Ru4CoAl5 (P4/mmm)

This crystal was modelled from Ru4RhAl5 (P4/mmm; itself made from RuAl by substitution) by replacing Rh by Co.

Method
Quantum ESPRESSO relaxed the cell in PBEsol, with GBRV 1.5 ultrasoft PBEsol pseudopotentials, cutoffs of 45 Ry for the orbitals and 360 Ry for the density, and Gaussian smearing of 0.1 eV. A copy was also relaxed with the machine-learned potential PET-OMat-S.

Computing times, on virtual CPUs of a shared server
Method | k-points | One run
PBEsol (Quantum ESPRESSO) | 11×11×2 | 1.8 min on 8 CPUs
PET-OMat-S | n/a | under 1 s on 1 CPU
One run is the wall time to compute the 10-atom cell from scratch, at fixed geometry with those k-points, plus any analysis of its bands, orbitals and charges, which differs between methods.

The density of states is a broadened average over interpolated bands, and can be 20% or more from the value at the Fermi level itself. The properties listed below are for a state with no moment on Co.

Structure
data_Ru4CoAl5
_symmetry_space_group_name_H-M 'P4/mmm'
_symmetry_Int_Tables_number 123
_cell_length_a 2.954
_cell_length_b 2.954
_cell_length_c 14.708
_cell_angle_alpha 90
_cell_angle_beta 90
_cell_angle_gamma 90
loop_
_atom_site_label
_atom_site_fract_x
_atom_site_fract_y
_atom_site_fract_z
Al1 0 0 0
Al2 0 0 0.2036
Al3 0 0 0.4051
Ru1 0.5 0.5 0.1017
Ru2 0.5 0.5 0.3059
Co1 0.5 0.5 0.5

Properties
Formation energy (eV/atom): PBEsol gives −0.609, PET-OMat-S gives −0.617
Volume per atom (Å³): PBEsol gives 12.83, PET-OMat-S gives 13.22
Bulk modulus (GPa): PET-OMat-S gives 189
Density of states at E_F (states/eV per atom): PBEsol gives 0.73

It has no band gap in PBEsol, and the states at the Fermi level are mainly Ru d.

Stability
At 0 K, PET-OMat-S finds no imaginary vibration in a supercell of 40 atoms.